Computed properties of Sn4TeS5 (Cm)

This crystal was modelled from Sn2Se3 (P-3m1) by replacing Se by Te, then replacing 83.3% of the Te by S in an ordered pattern.

How was it computed?
rVV10: plane-wave DFT, gave the structure
r2SCAN+rVV10: meta-GGA DFT, relaxed for itself

Computing times, on virtual CPUs of a shared AMD EPYC server
Method | k-points | One run
rVV10 | 7×7×7 | 2.7 min on 1 CPU
r2SCAN+rVV10 | 7×7×7 | 62 s on 2 CPUs
One run is the wall time to compute the 10-atom cell from scratch, at fixed geometry with those k-points, plus any analysis of its bands, orbitals and charges, which differs between methods.

The formation energy's elemental references include the S8 molecule. The density of states is a broadened average over interpolated bands, and can be 20% or more from the value at the Fermi level itself. The geometry comes from the rVV10 functional, which tends to make lattice constants too large, by up to about 3%.

Where are the atoms?
The crystal is monoclinic (Cm). Its primitive cell in POSCAR format:
Sn4TeS5
1.0
2.0027 3.4687 0
5.9822 -3.4538 0.0154
-4.011 0.0033 -9.3955
S Te Sn
5 1 4
Direct
0.005 0.0061 0.01
0.5049 0.5042 0.0097
0.1636 0.4993 0.3272
0.3279 0.9931 0.6558
0.8274 0.4917 0.6547
0.687 0.0238 0.374
0.3997 0.7318 0.7995
0.9021 0.233 0.8043
0.0917 0.7532 0.1833
0.5908 0.2639 0.1816

What is known of its stability?
At 0 K, rVV10 finds no imaginary vibration at the zone centre.

What does the calculation predict?
Formation energy (eV/atom): rVV10 gives −0.447, r2SCAN+rVV10 gives −0.459
Volume per atom (Å³): rVV10 gives 25.97, r2SCAN+rVV10 gives 24.84
Bulk modulus (GPa): rVV10 gives 38, r2SCAN+rVV10 gives 35
Density of states within 0.4 eV of E_F (states/eV per atom): rVV10 gives 0.41, r2SCAN+rVV10 gives 0.34
Shear modulus (GPa): rVV10 gives 13, r2SCAN+rVV10 gives 17

It has no band gap in rVV10, and the states at the Fermi level are mainly S p and Sn s.